Relaxed structures: Pd2AgZn

Hydrostatic pressure was applied to Pd2AgZn. The atoms and the lattice relaxed at each pressure.

Pd2AgZn (Fm-3m), relaxed in BEEF-vdW (VASP):
{"group": "Fm-3m", "cell": {"a": 6.353}, "sites": [["Ag", "4a", 0, 0, 0], ["Pd", "8c", 0.25, 0.25, 0.25], ["Zn", "4b", 0, 0, 0.5]]}

Pd2AgZn (Fm-3m), relaxed in MS2 (VASP):
{"group": "Fm-3m", "cell": {"a": 6.177}, "sites": [["Ag", "4a", 0, 0, 0], ["Pd", "8c", 0.25, 0.25, 0.25], ["Zn", "4b", 0, 0, 0.5]]}

Pd2AgZn (Fm-3m), at 4 GPa, relaxed in r2SCAN (our DFT code):
{"group": "Fm-3m", "cell": {"a": 6.168}, "sites": [["Ag", "4a", 0, 0, 0], ["Pd", "8c", 0.25, 0.25, 0.25], ["Zn", "4b", 0, 0, 0.5]]}

Pd2AgZn (Fm-3m), at 4 GPa, relaxed in PBEsol (our DFT code):
{"group": "Fm-3m", "cell": {"a": 6.126}, "sites": [["Ag", "4a", 0, 0, 0], ["Pd", "8c", 0.25, 0.25, 0.25], ["Zn", "4b", 0, 0, 0.5]]}

Pd2AgZn (Fm-3m), at 4 GPa, relaxed in BEEF-vdW (VASP):
{"group": "Fm-3m", "cell": {"a": 6.285}, "sites": [["Ag", "4a", 0, 0, 0], ["Pd", "8c", 0.25, 0.25, 0.25], ["Zn", "4b", 0, 0, 0.5]]}

Pd2AgZn (Fm-3m), at 4 GPa, relaxed in MS2 (VASP):
{"group": "Fm-3m", "cell": {"a": 6.134}, "sites": [["Ag", "4a", 0, 0, 0], ["Pd", "8c", 0.25, 0.25, 0.25], ["Zn", "4b", 0, 0, 0.5]]}

Pd2AgZn (Fm-3m), at 4 GPa, relaxed in HSE06 (our DFT code):
{"group": "Fm-3m", "cell": {"a": 6.193}, "sites": [["Ag", "4a", 0, 0, 0], ["Pd", "8c", 0.25, 0.25, 0.25], ["Zn", "4b", 0, 0, 0.5]]}

Pd2AgZn (Fm-3m), at 4 GPa, relaxed in HISS (our DFT code):
{"group": "Fm-3m", "cell": {"a": 6.188}, "sites": [["Ag", "4a", 0, 0, 0], ["Pd", "8c", 0.25, 0.25, 0.25], ["Zn", "4b", 0, 0, 0.5]]}

Pd2AgZn (Fm-3m), at 8 GPa, relaxed in r2SCAN (our DFT code):
{"group": "Fm-3m", "cell": {"a": 6.123}, "sites": [["Ag", "4a", 0, 0, 0], ["Pd", "8c", 0.25, 0.25, 0.25], ["Zn", "4b", 0, 0, 0.5]]}

Pd2AgZn (Fm-3m), at 8 GPa, relaxed in PBEsol (our DFT code):
{"group": "Fm-3m", "cell": {"a": 6.083}, "sites": [["Ag", "4a", 0, 0, 0], ["Pd", "8c", 0.25, 0.25, 0.25], ["Zn", "4b", 0, 0, 0.5]]}

Pd2AgZn (Fm-3m), at 8 GPa, relaxed in BEEF-vdW (VASP):
{"group": "Fm-3m", "cell": {"a": 6.227}, "sites": [["Ag", "4a", 0, 0, 0], ["Pd", "8c", 0.25, 0.25, 0.25], ["Zn", "4b", 0, 0, 0.5]]}

Pd2AgZn (Fm-3m), at 8 GPa, relaxed in MS2 (VASP):
{"group": "Fm-3m", "cell": {"a": 6.093}, "sites": [["Ag", "4a", 0, 0, 0], ["Pd", "8c", 0.25, 0.25, 0.25], ["Zn", "4b", 0, 0, 0.5]]}

Pd2AgZn (Fm-3m), at 8 GPa, relaxed in HSE06 (our DFT code):
{"group": "Fm-3m", "cell": {"a": 6.143}, "sites": [["Ag", "4a", 0, 0, 0], ["Pd", "8c", 0.25, 0.25, 0.25], ["Zn", "4b", 0, 0, 0.5]]}

Pd2AgZn (Fm-3m), at 8 GPa, relaxed in HISS (our DFT code):
{"group": "Fm-3m", "cell": {"a": 6.139}, "sites": [["Ag", "4a", 0, 0, 0], ["Pd", "8c", 0.25, 0.25, 0.25], ["Zn", "4b", 0, 0, 0.5]]}

Pd2AgZn (Fm-3m), at 12 GPa, relaxed in r2SCAN (our DFT code):
{"group": "Fm-3m", "cell": {"a": 6.082}, "sites": [["Ag", "4a", 0, 0, 0], ["Pd", "8c", 0.25, 0.25, 0.25], ["Zn", "4b", 0, 0, 0.5]]}

Pd2AgZn (Fm-3m), at 12 GPa, relaxed in PBEsol (our DFT code):
{"group": "Fm-3m", "cell": {"a": 6.045}, "sites": [["Ag", "4a", 0, 0, 0], ["Pd", "8c", 0.25, 0.25, 0.25], ["Zn", "4b", 0, 0, 0.5]]}

Pd2AgZn (Fm-3m), at 12 GPa, relaxed in BEEF-vdW (VASP):
{"group": "Fm-3m", "cell": {"a": 6.177}, "sites": [["Ag", "4a", 0, 0, 0], ["Pd", "8c", 0.25, 0.25, 0.25], ["Zn", "4b", 0, 0, 0.5]]}

Pd2AgZn (Fm-3m), at 12 GPa, relaxed in MS2 (VASP):
{"group": "Fm-3m", "cell": {"a": 6.054}, "sites": [["Ag", "4a", 0, 0, 0], ["Pd", "8c", 0.25, 0.25, 0.25], ["Zn", "4b", 0, 0, 0.5]]}

Pd2AgZn (Fm-3m), at 12 GPa, relaxed in HSE06 (our DFT code):
{"group": "Fm-3m", "cell": {"a": 6.099}, "sites": [["Ag", "4a", 0, 0, 0], ["Pd", "8c", 0.25, 0.25, 0.25], ["Zn", "4b", 0, 0, 0.5]]}

Pd2AgZn (Fm-3m), at 12 GPa, relaxed in HISS (our DFT code):
{"group": "Fm-3m", "cell": {"a": 6.095}, "sites": [["Ag", "4a", 0, 0, 0], ["Pd", "8c", 0.25, 0.25, 0.25], ["Zn", "4b", 0, 0, 0.5]]}

Pd2AgZn (Fm-3m), at 16 GPa, relaxed in r2SCAN (our DFT code):
{"group": "Fm-3m", "cell": {"a": 6.045}, "sites": [["Ag", "4a", 0, 0, 0], ["Pd", "8c", 0.25, 0.25, 0.25], ["Zn", "4b", 0, 0, 0.5]]}

Pd2AgZn (Fm-3m), at 16 GPa, relaxed in PBEsol (our DFT code):
{"group": "Fm-3m", "cell": {"a": 6.01}, "sites": [["Ag", "4a", 0, 0, 0], ["Pd", "8c", 0.25, 0.25, 0.25], ["Zn", "4b", 0, 0, 0.5]]}

Pd2AgZn (Fm-3m), at 16 GPa, relaxed in BEEF-vdW (VASP):
{"group": "Fm-3m", "cell": {"a": 6.133}, "sites": [["Ag", "4a", 0, 0, 0], ["Pd", "8c", 0.25, 0.25, 0.25], ["Zn", "4b", 0, 0, 0.5]]}

Pd2AgZn (Fm-3m), at 16 GPa, relaxed in LDA (GPAW):
{"group": "Fm-3m", "cell": {"a": 5.958}, "sites": [["Ag", "4a", 0, 0, 0], ["Pd", "8c", 0.25, 0.25, 0.25], ["Zn", "4b", 0, 0, 0.5]]}

Pd2AgZn (Fm-3m), at 16 GPa, relaxed in MS2 (VASP):
{"group": "Fm-3m", "cell": {"a": 6.018}, "sites": [["Ag", "4a", 0, 0, 0], ["Pd", "8c", 0.25, 0.25, 0.25], ["Zn", "4b", 0, 0, 0.5]]}

Pd2AgZn (Fm-3m), at 16 GPa, relaxed in HSE06 (our DFT code):
{"group": "Fm-3m", "cell": {"a": 6.06}, "sites": [["Ag", "4a", 0, 0, 0], ["Pd", "8c", 0.25, 0.25, 0.25], ["Zn", "4b", 0, 0, 0.5]]}

Pd2AgZn (Fm-3m), at 16 GPa, relaxed in HISS (our DFT code):
{"group": "Fm-3m", "cell": {"a": 6.056}, "sites": [["Ag", "4a", 0, 0, 0], ["Pd", "8c", 0.25, 0.25, 0.25], ["Zn", "4b", 0, 0, 0.5]]}
